Tetragonal CdSnGe2As4 from first principles

This crystal was derived from CdGeAs2 (I-42d) by replacing 50% of the Cd by Sn in an ordered pattern.

The geometry is from PBEsol (420 eV cutoff) under symmetry constraints. Values from the hybrid HSE06, the machine-learned potential PET-OMat-S and r2SCAN follow a separate relaxation.

Computing times, on virtual CPUs of a shared AMD EPYC server
Method | k-points | One run
PBEsol | 8×8×8 | 1.9 min on 1 CPU
r2SCAN | 8×8×8 | 1.8 min on 1 CPU
HSE03 | 8×8×8 | 82 s on 16 CPUs
HSE06 | 8×8×8 | 88 s on 16 CPUs
PET-OMat-S | n/a | under 1 s on 1 CPU
One run is the wall time to compute the 8-atom cell from scratch, at fixed geometry with those k-points, plus any analysis of its bands, orbitals and charges, which differs between methods.

A machine-learned potential finds that this structure, once disturbed, distorts and gains at least 18 meV per atom. HSE06 tends to make a metal's bands too wide and its moments too large, so a GGA is often nearer to measurement. The density of states is a broadened average over interpolated bands, and can be 20% or more from the value at the Fermi level itself.

The crystal is tetragonal (I-4). Its primitive cell in JSON:
{"lattice_angstrom": [[-3.116, 3.116, 5.4248], [3.116, -3.116, 5.4248], [3.116, 3.116, -5.4248]], "species": ["Ge", "Ge", "As", "As", "As", "As", "Sn", "Cd"], "fractional": [[0.25, 0.75, 0.5], [0.5, 0.5, 0.0], [0.5994, 0.6261, 0.4741], [0.3739, 0.848, 0.9733], [0.152, 0.1253, 0.5259], [0.8747, 0.4006, 0.0267], [0.75, 0.25, 0.5], [0.0, 0.0, 0.0]]}

Formation energy (eV/atom): PBEsol gives 0.082, HSE06 gives 0.046, PET-OMat-S gives 0.033, r2SCAN gives 0.033
Volume per atom (Å³): PBEsol gives 26.34, HSE06 gives 26.86, PET-OMat-S gives 28.26, r2SCAN gives 26.75
Density of states within 0.4 eV of E_F (states/eV per atom): PBEsol gives 0.45, HSE06 gives 0.33, r2SCAN gives 0.39

It has no band gap in PBEsol. It has none in HSE03 or HSE06 either.

At 0 K, PBEsol finds no imaginary vibration at the zone centre, though r2SCAN finds it unstable against strain. In PBEsol it is unstable against its elements.